Monoclinic GaAl2BN4 from first principles

The starting structure is that of AlN (Fm-3m), with 1/4 of the Al replaced by Ga and 1/4 of the Al replaced by B in one ordered arrangement.

We optimised the atoms and lattice with plane-wave HSE06 in VASP, keeping the symmetry. We then ran RPA@r2SCAN (VASP) on the result. For comparison we relaxed it with r2SCAN (VASP).

Computing times, on virtual CPUs of a shared Intel Xeon server
Method | k-points | One run
HSE06 (VASP) | 3×6×3 | 3.8 min on 8 CPUs
r2SCAN (VASP) | 5×9×5 | 1.7 min on 1 CPU
SCAN (VASP) | 5×9×5 | 2.6 min on 1 CPU
MS0 (VASP) | 5×9×5 | 1.7 min on 1 CPU
r2SCAN0 (VASP) | 3×5×3 | 1.8 min on 6 CPUs
RPA@r2SCAN (VASP) | n/a | 30 min on 8 CPUs
One run is the wall time to compute the 8-atom cell from scratch, at fixed geometry with those k-points, plus any analysis of its bands, orbitals and charges, which differs between methods. Semilocal runs correct the energies, forces and stresses of HSE06 (VASP) for a coarse k-mesh, and a single run's time leaves them out. The RPA's time for a cell covers about twenty starts of its program, on the primitive cell and several k-meshes, which count as one run.

A machine-learned potential finds that this structure, once disturbed, distorts and gains at least 611 meV per atom. The RPA's numerical error is about 5 meV per atom in a crystal with a clear gap and 15 in one without, or at times three times that, so it doesn't resolve smaller differences. The HSE06 k-mesh is coarse, which can put its gap about 0.05 eV off.

The crystal is monoclinic (P2/m). Its primitive cell in POSCAR format:
GaAl2BN4
1.0
5.1467 0 -0.2686
0 2.692 0
-1.9687 0 4.7894
B N Al Ga
1 4 2 1
Direct
0 0 0.5
0.7275 0 0.7864
0.2725 0 0.2136
0.2027 0.5 0.7101
0.7973 0.5 0.2899
0.5 0 0
0 0.5 0
0.5 0.5 0.5

At 0 K, the machine-learned potential PET-OMat-S finds it unstable, with imaginary vibration at the zone centre (down to 527i cm⁻¹).

Property | HSE06 | r2SCAN | RPA@r2SCAN
Band gap (eV) | 3.07 | 2.40 | n/a
Formation energy (eV/atom) | −0.412 | −0.515 | −0.443
Volume per atom (Å³) | 8.12 | 8.19 | n/a
Harmonic-mean electron mass (m_e) | n/a | 0.415 | n/a
Harmonic-mean hole mass (m_e) | n/a | 0.62 | n/a

In HSE06 the gap is indirect. r2SCAN0 typically makes a semiconductor's gap 0.7 eV too wide. The hybrid r2SCAN0 in the program VASP disagrees on the band gap, giving 4.22 eV.